Relaxed structures: Zn4Se3Te

One point defect at a time was put into Zn4Se3Te: Zn vacancy (next to 4 Se); Se vacancy (site 2 of 2); Zn-on-Te antisite. The perfect cell has 32 atoms. Its lattice was held, and the atoms relaxed.

Zn4Se3Te (Amm2), relaxed in r2SCAN:
{"group": "Amm2", "cell": {"a": 4.092, "b": 8.179, "c": 11.551}, "sites": [["Se", "2a", 0, 0, 0.375], ["Se", "4e", 0.5, 0.2488, 0.6251], ["Te", "2a", 0, 0, 0.8747], ["Zn", "2b", 0.5, 0, 0.0105], ["Zn", "2b", 0.5, 0, 0.4988], ["Zn", "4d", 0, 0.2401, 0.2454]]}

A neutral Zn vacancy (next to 4 Se) in Zn4Se3Te (Amm2), 32-atom cell, relaxed in r2SCAN:
{"group": "Cmm2", "cell": {"a": 8.185, "b": 16.358, "c": 11.551}, "sites": [["Se", "4c", 0.25, 0.25, 0.1242], ["Se", "4d", 0.2454, 0.5, 0.6244], ["Se", "4e", 0, 0.1214, 0.3743], ["Se", "4e", 0, 0.1263, 0.8766], ["Se", "4e", 0, 0.3739, 0.8737], ["Se", "4e", 0, 0.3776, 0.3783], ["Te", "4c", 0.25, 0.25, 0.6255], ["Te", "4d", 0.2488, 0.5, 0.128], ["Zn", "2a", 0, 0, 0.5137], ["Zn", "2a", 0, 0, 0.9882], ["Zn", "2b", 0, 0.5, 0.9859], ["Zn", "4e", 0, 0.2502, 0.477], ["Zn", "4e", 0, 0.2507, 0.0025], ["Zn", "8f", 0.2423, 0.3675, 0.2588], ["Zn", "8f", 0.2476, 0.1155, 0.7517]]}

A neutral Zn vacancy (next to 4 Se) in Zn4Se3Te (Amm2), 32-atom cell, relaxed in PBEsol:
{"group": "Cmm2", "cell": {"a": 8.134, "b": 16.255, "c": 11.477}, "sites": [["Se", "4c", 0.25, 0.25, 0.1246], ["Se", "4d", 0.2404, 0.5, 0.6214], ["Se", "4e", 0, 0.1211, 0.3748], ["Se", "4e", 0, 0.1263, 0.8759], ["Se", "4e", 0, 0.3738, 0.8732], ["Se", "4e", 0, 0.3797, 0.3805], ["Te", "4c", 0.25, 0.25, 0.6256], ["Te", "4d", 0.2488, 0.5, 0.1286], ["Zn", "2a", 0, 0, 0.5162], ["Zn", "2a", 0, 0, 0.9882], ["Zn", "2b", 0, 0.5, 0.9858], ["Zn", "4e", 0, 0.2506, 0.477], ["Zn", "4e", 0, 0.2507, 0.0022], ["Zn", "8f", 0.2419, 0.3675, 0.2594], ["Zn", "8f", 0.2475, 0.1149, 0.7509]]}

A neutral Se vacancy (site 2 of 2) in Zn4Se3Te (Amm2), 32-atom cell, relaxed in r2SCAN:
{"group": "Cmm2", "cell": {"a": 8.185, "b": 16.358, "c": 11.551}, "sites": [["Se", "2b", 0, 0.5, 0.6312], ["Se", "4e", 0, 0.2488, 0.1241], ["Se", "8f", 0.248, 0.1245, 0.8741], ["Se", "8f", 0.2492, 0.3724, 0.377], ["Te", "2a", 0, 0, 0.1233], ["Te", "2b", 0, 0.5, 0.1314], ["Te", "4e", 0, 0.2317, 0.637], ["Zn", "4c", 0.25, 0.25, 0.5048], ["Zn", "4c", 0.25, 0.25, 0.9963], ["Zn", "4d", 0.2013, 0.5, 0.4776], ["Zn", "4d", 0.2425, 0.5, 0.9891], ["Zn", "4e", 0, 0.0767, 0.7475], ["Zn", "4e", 0, 0.1287, 0.2528], ["Zn", "4e", 0, 0.367, 0.2528], ["Zn", "4e", 0, 0.3683, 0.7602]]}

A neutral Se vacancy (site 2 of 2) in Zn4Se3Te (Amm2), 32-atom cell, relaxed in PBEsol:
{"group": "Cmm2", "cell": {"a": 8.134, "b": 16.255, "c": 11.477}, "sites": [["Se", "2b", 0, 0.5, 0.6328], ["Se", "4e", 0, 0.2489, 0.1237], ["Se", "8f", 0.2467, 0.1245, 0.8732], ["Se", "8f", 0.2493, 0.3721, 0.3771], ["Te", "2a", 0, 0, 0.123], ["Te", "2b", 0, 0.5, 0.1312], ["Te", "4e", 0, 0.231, 0.6381], ["Zn", "4c", 0.25, 0.25, 0.5052], ["Zn", "4c", 0.25, 0.25, 0.9962], ["Zn", "4d", 0.2018, 0.5, 0.4784], ["Zn", "4d", 0.2425, 0.5, 0.9888], ["Zn", "4e", 0, 0.0769, 0.7467], ["Zn", "4e", 0, 0.1288, 0.253], ["Zn", "4e", 0, 0.3671, 0.2532], ["Zn", "4e", 0, 0.3684, 0.7599]]}

A neutral Zn-on-Te antisite in Zn4Se3Te (Amm2), 32-atom cell, spin-polarized, relaxed in r2SCAN:
{"group": "Cmm2", "cell": {"a": 8.185, "b": 16.358, "c": 11.551}, "sites": [["Se", "2a", 0, 0, 0.625], ["Se", "2b", 0, 0.5, 0.6264], ["Se", "4e", 0, 0.251, 0.1256], ["Se", "8f", 0.2476, 0.1262, 0.8758], ["Se", "8f", 0.2498, 0.1237, 0.3744], ["Te", "2b", 0, 0.5, 0.1224], ["Te", "4e", 0, 0.2509, 0.6247], ["Zn", "2a", 0, 0, 0.1359], ["Zn", "4c", 0.25, 0.25, 0.0039], ["Zn", "4c", 0.25, 0.25, 0.4878], ["Zn", "4d", 0.2373, 0, 0.9874], ["Zn", "4d", 0.2495, 0.5, 0.5011], ["Zn", "4e", 0, 0.1206, 0.753], ["Zn", "4e", 0, 0.1267, 0.2496], ["Zn", "4e", 0, 0.3707, 0.2557], ["Zn", "4e", 0, 0.3804, 0.7561]]}

A neutral Zn-on-Te antisite in Zn4Se3Te (Amm2), 32-atom cell, spin-polarized, relaxed in PBEsol:
{"group": "Cmm2", "cell": {"a": 8.134, "b": 16.255, "c": 11.477}, "sites": [["Se", "2a", 0, 0, 0.6248], ["Se", "2b", 0, 0.5, 0.626], ["Se", "4e", 0, 0.2494, 0.1246], ["Se", "8f", 0.2478, 0.1255, 0.8762], ["Se", "8f", 0.2497, 0.1232, 0.3735], ["Te", "2b", 0, 0.5, 0.1236], ["Te", "4e", 0, 0.2511, 0.6244], ["Zn", "2a", 0, 0, 0.1319], ["Zn", "4c", 0.25, 0.25, 0.0018], ["Zn", "4c", 0.25, 0.25, 0.4871], ["Zn", "4d", 0.2396, 0, 0.9918], ["Zn", "4d", 0.2496, 0.5, 0.5017], ["Zn", "4e", 0, 0.1205, 0.7534], ["Zn", "4e", 0, 0.1274, 0.2514], ["Zn", "4e", 0, 0.3698, 0.2545], ["Zn", "4e", 0, 0.3807, 0.7567]]}
